Computed properties of ScBP2 (Cm)

ScBP2 was derived from AlBN2 (Cm; itself made from BN by substitution) by replacing Al by Sc, then replacing N by P.

Method
Structure relaxed by PBE in a DFT program. Relaxed separately: the machine-learned potential MACE-MPA-0.

Computing times, on virtual CPUs of a shared Intel Xeon (Granite Rapids) server
Method | k-points | One run
PBE | 10×10×5 | 2.6 min on 2 CPUs
r2SCAN+D3(BJ)+SOC | 10×10×5 | 10 min on 4 CPUs
MACE-MPA-0 | n/a | under 1 s on 1 CPU
One run is the wall time to compute the 12-atom cell from scratch, at fixed geometry with those k-points, plus any analysis of its bands, orbitals and charges, which differs between methods.

The density of states is a broadened average over interpolated bands, and can be 20% or more from the value at the Fermi level itself. The formation energy's elemental references include orthorhombic P.

Structure
data_ScBP2
_symmetry_space_group_name_H-M 'Cm'
_symmetry_Int_Tables_number 8
_cell_length_a 15.191
_cell_length_b 3.294
_cell_length_c 7.962
_cell_angle_alpha 90
_cell_angle_beta 106.62
_cell_angle_gamma 90
loop_
_atom_site_label
_atom_site_fract_x
_atom_site_fract_y
_atom_site_fract_z
B1 0.2046 0 0.6631
B2 0.5524 0 0.1023
B3 0.1457 0 0.4572
P1 0.0376 0 0.9745
P2 0.8858 0 0.2508
P3 0.5881 0 0.3525
P4 0.7207 0 0.8002
P5 0.4065 0 0.648
P6 0.281 0 0.1947
Sc1 0.7841 0 0.4841
Sc2 0.3669 0 0.9487
Sc3 0.0266 0 0.6239

Properties
Formation energy (eV/atom): PBE gives −0.573, MACE-MPA-0 gives −0.547
Volume per atom (Å³): PBE gives 15.91, MACE-MPA-0 gives 15.71
Bulk modulus (GPa): MACE-MPA-0 gives 75
Density of states within 0.4 eV of E_F (states/eV per atom): PBE gives 0.22

It has no band gap in PBE, and the states at the Fermi level are mainly Sc d and P p.

Stability
At 0 K, MACE-MPA-0 finds no imaginary vibration in a supercell of 48 atoms.